Relaxed structures: Mo3Al

In Mo3Al, one Al atom in 8 was replaced by Sc or Zr. All runs used one cell of 32 atoms, in which the atoms and the lattice relaxed.

Mo3Al (Pm-3n), relaxed in mBEEF (VASP):
{"group": "Pm-3n", "cell": {"a": 4.915}, "sites": [["Al", "2a", 0, 0, 0], ["Mo", "6d", 0, 0.25, 0.5]]}

Sc substituting for Al in Mo3Al (Pm-3n), 1 in 8, relaxed in r2SCAN (VASP):
{"group": "Im-3", "cell": {"a": 9.941}, "sites": [["Al", "6b", 0, 0, 0.5], ["Al", "8c", 0.25, 0.25, 0.25], ["Mo", "24g", 0, 0.1255, 0.2546], ["Mo", "24g", 0, 0.3749, 0.2492], ["Sc", "2a", 0, 0, 0]]}

Sc substituting for Al in Mo3Al (Pm-3n), 1 in 8, relaxed in PBEsol (VASP):
{"group": "Im-3", "cell": {"a": 9.882}, "sites": [["Al", "6b", 0, 0, 0.5], ["Al", "8c", 0.25, 0.25, 0.25], ["Mo", "24g", 0, 0.1254, 0.2541], ["Mo", "24g", 0, 0.3749, 0.2492], ["Sc", "2a", 0, 0, 0]]}

Sc substituting for Al in Mo3Al (Pm-3n), 1 in 8, relaxed in mBEEF (VASP):
{"group": "Im-3", "cell": {"a": 9.875}, "sites": [["Al", "6b", 0, 0, 0.5], ["Al", "8c", 0.25, 0.25, 0.25], ["Mo", "24g", 0, 0.1255, 0.255], ["Mo", "24g", 0, 0.3748, 0.2492], ["Sc", "2a", 0, 0, 0]]}

Zr substituting for Al in Mo3Al (Pm-3n), 1 in 8, relaxed in r2SCAN (VASP):
{"group": "Im-3", "cell": {"a": 9.958}, "sites": [["Al", "6b", 0, 0, 0.5], ["Al", "8c", 0.25, 0.25, 0.25], ["Mo", "24g", 0, 0.1259, 0.2559], ["Mo", "24g", 0, 0.3749, 0.2485], ["Zr", "2a", 0, 0, 0]]}

Zr substituting for Al in Mo3Al (Pm-3n), 1 in 8, relaxed in PBEsol (VASP):
{"group": "Im-3", "cell": {"a": 9.9}, "sites": [["Al", "6b", 0, 0, 0.5], ["Al", "8c", 0.25, 0.25, 0.25], ["Mo", "24g", 0, 0.1259, 0.2555], ["Mo", "24g", 0, 0.375, 0.2486], ["Zr", "2a", 0, 0, 0]]}

Zr substituting for Al in Mo3Al (Pm-3n), 1 in 8, relaxed in mBEEF (VASP):
{"group": "Im-3", "cell": {"a": 9.89}, "sites": [["Al", "6b", 0, 0, 0.5], ["Al", "8c", 0.25, 0.25, 0.25], ["Mo", "24g", 0, 0.1258, 0.256], ["Mo", "24g", 0, 0.3749, 0.2485], ["Zr", "2a", 0, 0, 0]]}
